Relaxed structures: In2AlP3

In In2AlP3, every In atom was replaced by Ga or Sb. Each began in the structure of In2AlP3, and the atoms and the lattice relaxed within its symmetry.

In2AlP3 (I-4m2), relaxed in MS2 (GPAW):
{"group": "I-4m2", "cell": {"a": 4.059, "c": 17.294}, "sites": [["Al", "2a", 0, 0, 0], ["In", "4e", 0, 0, 0.3376], ["P", "2c", 0, 0.5, 0.25], ["P", "4f", 0, 0.5, 0.5738]]}

In2AlP3 (I-4m2), relaxed in PBE+D3(BJ) (CP2K):
{"group": "I-4m2", "cell": {"a": 4.064, "c": 17.295}, "sites": [["Al", "2a", 0, 0, 0], ["In", "4e", 0, 0, 0.338], ["P", "2c", 0, 0.5, 0.25], ["P", "4f", 0, 0.5, 0.5731]]}

Ga2AlP3 (I-4m2), relaxed in PBEsol (VASP):
{"group": "I-4m2", "cell": {"a": 3.853, "c": 16.337}, "sites": [["Al", "2a", 0, 0, 0], ["Ga", "4e", 0, 0, 0.333], ["P", "2c", 0, 0.5, 0.25], ["P", "4f", 0, 0.5, 0.5837]]}

Ga2AlP3 (I-4m2), relaxed in MS2 (GPAW):
{"group": "I-4m2", "cell": {"a": 3.882, "c": 16.445}, "sites": [["Al", "2a", 0, 0, 0], ["Ga", "4e", 0, 0, 0.3335], ["P", "2c", 0, 0.5, 0.25], ["P", "4f", 0, 0.5, 0.5824]]}

Ga2AlP3 (I-4m2), relaxed in PBE+D3(BJ) (CP2K):
{"group": "I-4m2", "cell": {"a": 3.86, "c": 16.372}, "sites": [["Al", "2a", 0, 0, 0], ["Ga", "4e", 0, 0, 0.3336], ["P", "2c", 0, 0.5, 0.25], ["P", "4f", 0, 0.5, 0.5827]]}

Sb2AlP3 (I-4m2), unstable to distortion according to a learned potential, relaxed in PBE+D3(BJ) (CP2K):
{"group": "I-4m2", "cell": {"a": 3.831, "c": 20.492}, "sites": [["Al", "2a", 0, 0, 0], ["P", "2c", 0, 0.5, 0.25], ["P", "4f", 0, 0.5, 0.5661], ["Sb", "4e", 0, 0, 0.3442]]}

Ga2AlP3 (I-4m2), held on the lattice of In2AlP3, relaxed in PBEsol (VASP):
{"group": "I-4m2", "cell": {"a": 4.059, "c": 17.194}, "sites": [["Al", "2a", 0, 0, 0], ["Ga", "4e", 0, 0, 0.3332], ["P", "2c", 0, 0.5, 0.25], ["P", "4f", 0, 0.5, 0.5832]]}

Ga2AlP3 (I-4m2), held on the lattice of In2AlP3, relaxed in PBE+D3(BJ) (CP2K):
{"group": "I-4m2", "cell": {"a": 4.066, "c": 17.276}, "sites": [["Al", "2a", 0, 0, 0], ["Ga", "4e", 0, 0, 0.3338], ["P", "2c", 0, 0.5, 0.25], ["P", "4f", 0, 0.5, 0.5822]]}
